Relaxed structures: TiMoGeSi3

Films of TiMoGeSi3 with (100) faces were cut to different thicknesses. Each has the bulk's composition, and bare surfaces. Indices refer to the conventional cell of the ordered crystal (C2). The in-plane lattice was held at the bulk's, and all atoms relaxed.

The (100) surface of TiMoGeSi3 (C2), 4.1 Å film, relaxed in PBEsol (VASP):
12
Lattice="4.8821 0 0 0 8.2891 0 0 0 15.0659" pbc="T T F"
Si 0.95 4.605 6.181
Ge 3.874 2.585 6.324
Si 3.081 5.87 6.29
Si 1.355 7.742 6.598
Mo 3.802 0.017 6.923
Ti 1.432 1.977 6.905
Mo 2.564 4.161 8.143
Ti 0.052 6.122 8.161
Si 0.129 3.597 8.468
Ge 2.493 6.729 8.742
Si 3.285 1.726 8.775
Si 0.534 0.46 8.884

The (100) surface of TiMoGeSi3 (C2), 6.2 Å film, relaxed in PBEsol (VASP):
18
Lattice="4.8821 0 0 0 8.2891 0 0 0 17.1317" pbc="T T F"
Ge 3.751 2.773 6.355
Si 1.25 4.694 6.435
Si 3.606 5.667 6.431
Si 1.271 7.632 6.436
Ti 1.323 1.99 6.5
Mo 3.754 0.024 6.648
Si 0.176 0.788 8.566
Si 2.617 1.397 8.566
Si 0.176 3.357 8.566
Mo 2.617 4.189 8.566
Ti 0.176 6.139 8.566
Ge 2.617 6.953 8.566
Mo 1.48 0.024 10.484
Ti 3.91 1.99 10.631
Si 3.984 4.694 10.696
Si 1.627 5.667 10.7
Si 3.963 7.632 10.695
Ge 1.483 2.773 10.776

The (100) surface of TiMoGeSi3 (C2), 8.3 Å film, relaxed in PBEsol (VASP):
24
Lattice="4.8821 0 0 0 8.2891 0 0 0 19.1976" pbc="T T F"
Ge 3.784 2.682 6.315
Si 1.184 4.716 6.397
Si 3.519 5.67 6.371
Si 1.347 7.658 6.443
Ti 1.362 1.998 6.585
Mo 3.815 0.011 6.722
Ti 0.152 6.201 8.432
Si 0.161 3.361 8.479
Mo 2.632 4.159 8.494
Si 0.27 0.805 8.625
Si 2.722 1.373 8.608
Ge 2.59 6.954 8.576
Ge 1.51 2.809 10.622
Si 3.831 4.949 10.573
Si 1.379 5.518 10.59
Mo 1.469 0.015 10.704
Si 3.94 7.506 10.719
Ti 3.949 2.057 10.766
Mo 0.286 4.156 12.476
Ti 2.739 6.143 12.613
Si 2.917 0.572 12.8
Si 0.582 1.525 12.826
Si 2.754 3.514 12.755
Ge 0.316 6.827 12.883
